Relaxed structures: SrCa5Te6

In SrCa5Te6, every Ca atom was replaced by Mg, Cu, Zn or Pb. Each began in the structure of SrCa5Te6, and the atoms and the lattice relaxed within its symmetry.

SrCa5Te6 (C2/m), relaxed in PBEsol (VASP):
{"group": "C2/m", "cell": {"a": 7.783, "b": 13.48, "c": 7.782, "beta": 109.49}, "sites": [["Ca", "2d", 0, 0.5, 0.5], ["Ca", "4g", 0, 0.3326, 0], ["Ca", "4h", 0, 0.1647, 0.5], ["Sr", "2a", 0, 0, 0], ["Te", "4i", 0.2436, 0.5, 0.2538], ["Te", "8j", 0.2446, 0.3296, 0.7453]]}

SrMg5Te6 (C2/m), relaxed in PBEsol (VASP):
{"group": "C2/m", "cell": {"a": 7.391, "b": 12.816, "c": 7.384, "beta": 109.46}, "sites": [["Mg", "2d", 0, 0.5, 0.5], ["Mg", "4g", 0, 0.3303, 0], ["Mg", "4h", 0, 0.1621, 0.5], ["Sr", "2a", 0, 0, 0], ["Te", "4i", 0.2349, 0.5, 0.2636], ["Te", "8j", 0.2347, 0.323, 0.7405]]}

SrCu5Te6 (C2/m), unstable to distortion according to a learned potential, relaxed in PBEsol (VASP):
{"group": "C2/m", "cell": {"a": 7.821, "b": 12.144, "c": 6.707, "beta": 114.41}, "sites": [["Cu", "2d", 0, 0.5, 0.5], ["Cu", "4g", 0, 0.2609, 0], ["Cu", "4h", 0, 0.1626, 0.5], ["Sr", "2a", 0, 0, 0], ["Te", "4i", 0.2259, 0, 0.6456], ["Te", "8j", 0.1593, 0.3222, 0.7635]]}

SrZn5Te6 (C2/m), unstable to distortion according to a learned potential, relaxed in PBEsol (VASP):
{"group": "C2/m", "cell": {"a": 7.25, "b": 12.627, "c": 7.206, "beta": 108.0}, "sites": [["Sr", "2a", 0, 0, 0], ["Te", "4i", 0.2463, 0, 0.7037], ["Te", "8j", 0.1953, 0.3236, 0.7473], ["Zn", "2d", 0, 0.5, 0.5], ["Zn", "4g", 0, 0.2876, 0], ["Zn", "4h", 0, 0.1519, 0.5]]}

SrPb5Te6 (C2/m), relaxed in r2SCAN (VASP):
{"group": "C2/m", "cell": {"a": 8.05, "b": 13.939, "c": 8.046, "beta": 109.46}, "sites": [["Pb", "2d", 0, 0.5, 0.5], ["Pb", "4g", 0, 0.3336, 0], ["Pb", "4h", 0, 0.1662, 0.5], ["Sr", "2a", 0, 0, 0], ["Te", "4i", 0.2461, 0.5, 0.2508], ["Te", "8j", 0.2472, 0.3313, 0.7476]]}

SrPb5Te6 (C2/m), relaxed in PBEsol (VASP):
{"group": "C2/m", "cell": {"a": 7.937, "b": 13.743, "c": 7.933, "beta": 109.46}, "sites": [["Pb", "2d", 0, 0.5, 0.5], ["Pb", "4g", 0, 0.333, 0], ["Pb", "4h", 0, 0.165, 0.5], ["Sr", "2a", 0, 0, 0], ["Te", "4i", 0.2455, 0.5, 0.2507], ["Te", "8j", 0.2467, 0.3311, 0.7472]]}

SrPb5Te6 (C2/m), held on the lattice of SrCa5Te6, relaxed in r2SCAN (VASP):
{"group": "C2/m", "cell": {"a": 7.894, "b": 13.673, "c": 7.893, "beta": 109.49}, "sites": [["Pb", "2d", 0, 0.5, 0.5], ["Pb", "4g", 0, 0.333, 0], ["Pb", "4h", 0, 0.1653, 0.5], ["Sr", "2a", 0, 0, 0], ["Te", "4i", 0.2462, 0.5, 0.2504], ["Te", "8j", 0.2473, 0.3315, 0.7477]]}

SrPb5Te6 (C2/m), held on the lattice of SrCa5Te6, relaxed in PBEsol (VASP):
{"group": "C2/m", "cell": {"a": 7.783, "b": 13.48, "c": 7.782, "beta": 109.49}, "sites": [["Pb", "2d", 0, 0.5, 0.5], ["Pb", "4g", 0, 0.3326, 0], ["Pb", "4h", 0, 0.1645, 0.5], ["Sr", "2a", 0, 0, 0], ["Te", "4i", 0.2454, 0.5, 0.2499], ["Te", "8j", 0.2469, 0.3313, 0.7473]]}
